MnFe2Co2Ni7 (P-4m2)

The starting structure is that of Ni3Fe (Pm-3m), with 2/9 of the Ni replaced by Co and 1/3 of the Fe replaced by Mn in one ordered arrangement.

Structure relaxed by PBEsol in the program GPAW. Also run on that structure: MS2 (VASP). Relaxed separately: the machine-learned potential MACE-MPA-0.

Computing times, on virtual CPUs of a shared server
Method | k-points | One run
PBEsol (GPAW) | 9×9×3 | 5.3 min on 8 CPUs
MS2 (VASP) | 9×9×3 | not given
MACE-MPA-0 | n/a | under 1 s on 1 CPU
One run is the wall time to compute the 12-atom cell from scratch, at fixed geometry with those k-points, plus any analysis of its bands, orbitals and charges, which differs between methods.

The density of states is a broadened average over interpolated bands, and can be 20% or more from the value at the Fermi level itself. The formation energy's elemental references include antiferromagnetic fcc Mn. The spins were started parallel, and another order may lie lower.

{"space_group": "P-4m2 (No. 115)", "abc_angstrom": [3.512, 3.512, 10.429], "angles": [90, 90, 90], "sites": [["Mn", "1d", 0, 0, 0.5], ["Fe", "2e", 0, 0, 0.1682], ["Co", "2g", 0, 0.5, 0.3302], ["Ni", "2g", 0.5, 0, 0.0007], ["Ni", "2f", 0.5, 0.5, 0.1659], ["Ni", "2g", 0.5, 0, 0.3308], ["Ni", "1c", 0.5, 0.5, 0.5]]}

At 0 K, MACE-MPA-0 finds no imaginary vibration in a supercell of 48 atoms.

Formation energy (eV/atom): PBEsol gives −0.056, MACE-MPA-0 gives −0.069
Spin moment per atom (μB): PBEsol gives 1.32, MS2 gives 1.41
Volume per atom (Å³): PBEsol gives 10.72, MACE-MPA-0 gives 11.28
Bulk modulus (GPa): MACE-MPA-0 gives 192
Density of states within 0.4 eV of E_F (states/eV per atom): PBEsol gives 0.90, MS2 gives 0.52

It has no band gap in PBEsol, and the states at the Fermi level are mainly Ni d and Co d. Local-orbital PBE in the program CP2K has no result, as it didn't converge within the allowed steps.